Relaxed structures: PtPd2Cu6

In PtPd2Cu6, every Cu atom was replaced by Ni or Zn. Each began in the structure of PtPd2Cu6, and the atoms and the lattice relaxed within its symmetry.

PtPd2Cu6 (C2/m), relaxed in r2SCAN:
{"group": "C2/m", "cell": {"a": 8.296, "b": 3.742, "c": 7.822, "beta": 108.96}, "sites": [["Cu", "4i", 0.0027, 0, 0.6701], ["Cu", "4i", 0.1651, 0.5, 0.2195], ["Cu", "4i", 0.1667, 0.5, 0.8928], ["Pd", "4i", 0.1683, 0.5, 0.5645], ["Pt", "2a", 0, 0, 0]]}

PtPd2Ni6 (C2/m), spin-polarized, relaxed in PBEsol:
{"group": "C2/m", "cell": {"a": 8.132, "b": 3.627, "c": 7.711, "beta": 108.84}, "sites": [["Ni", "4i", 0.0053, 0, 0.6744], ["Ni", "4i", 0.1647, 0.5, 0.2178], ["Ni", "4i", 0.1674, 0.5, 0.8926], ["Pd", "4i", 0.1682, 0.5, 0.5631], ["Pt", "2a", 0, 0, 0]]}

PtPd2Ni6 (C2/m), spin-polarized, relaxed in r2SCAN:
{"group": "C2/m", "cell": {"a": 8.175, "b": 3.655, "c": 7.765, "beta": 108.81}, "sites": [["Ni", "4i", 0.0056, 0, 0.6748], ["Ni", "4i", 0.1656, 0.5, 0.2174], ["Ni", "4i", 0.1673, 0.5, 0.8929], ["Pd", "4i", 0.1687, 0.5, 0.5644], ["Pt", "2a", 0, 0, 0]]}

PtPd2Ni6 (C2/m), held on the lattice of PtPd2Cu6, spin-polarized, relaxed in PBEsol:
{"group": "C2/m", "cell": {"a": 8.252, "b": 3.72, "c": 7.786, "beta": 108.94}, "sites": [["Ni", "4i", 0.0062, 0, 0.6741], ["Ni", "4i", 0.1638, 0.5, 0.2172], ["Ni", "4i", 0.167, 0.5, 0.8936], ["Pd", "4i", 0.1687, 0.5, 0.5634], ["Pt", "2a", 0, 0, 0]]}

PtPd2Ni6 (C2/m), held on the lattice of PtPd2Cu6, spin-polarized, relaxed in r2SCAN:
{"group": "C2/m", "cell": {"a": 8.296, "b": 3.742, "c": 7.822, "beta": 108.96}, "sites": [["Ni", "4i", 0.0062, 0, 0.6743], ["Ni", "4i", 0.1665, 0.5, 0.2166], ["Ni", "4i", 0.1674, 0.5, 0.8938], ["Pd", "4i", 0.1697, 0.5, 0.5652], ["Pt", "2a", 0, 0, 0]]}
